Relaxed structures: Mg2SnSiN4

In Mg2SnSiN4, a fraction x of the Mg atoms was replaced by Zn. Every composition used one cell of 16 atoms with 4 of these sites, and the atoms and the lattice relaxed.

MgZnSnSiN4 (I-4), relaxed in PBE (VASP):
{"group": "I-4", "cell": {"a": 4.703, "c": 8.886}, "sites": [["Mg", "2c", 0, 0.5, 0.25], ["N", "8g", 0.2189, 0.7211, 0.8623], ["Si", "2d", 0, 0.5, 0.75], ["Sn", "2b", 0, 0, 0.5], ["Zn", "2a", 0, 0, 0]]}

Zn2SnSiN4 (I-4), relaxed in PBE (VASP):
{"group": "I-4", "cell": {"a": 4.637, "c": 9.025}, "sites": [["N", "8g", 0.2193, 0.2769, 0.8624], ["Si", "2d", 0, 0.5, 0.75], ["Sn", "2b", 0, 0, 0.5], ["Zn", "2a", 0, 0, 0], ["Zn", "2c", 0, 0.5, 0.25]]}
